Relaxed structures: CdTe

In CdTe, every Te atom was replaced by S or Se. Each began in the structure of CdTe, and the atoms and the lattice relaxed within its symmetry.

CdTe (P63mc), relaxed in PBE+D3 (VASP):
{"group": "P6_3mc", "cell": {"a": 4.612, "c": 7.574}, "sites": [["Cd", "2b", "1/3", "2/3", 0.4995], ["Te", "2b", "1/3", "2/3", 0.1255]]}

CdTe (P63mc), relaxed in MS2 (GPAW):
{"group": "P6_3mc", "cell": {"a": 4.585, "c": 7.518}, "sites": [["Cd", "2b", "1/3", "2/3", 0.4997], ["Te", "2b", "1/3", "2/3", 0.1253]]}

CdSe (P63mc), relaxed in MS2 (GPAW):
{"group": "P6_3mc", "cell": {"a": 4.322, "c": 7.049}, "sites": [["Cd", "2b", "1/3", "2/3", 0.5004], ["Se", "2b", "1/3", "2/3", 0.1246]]}
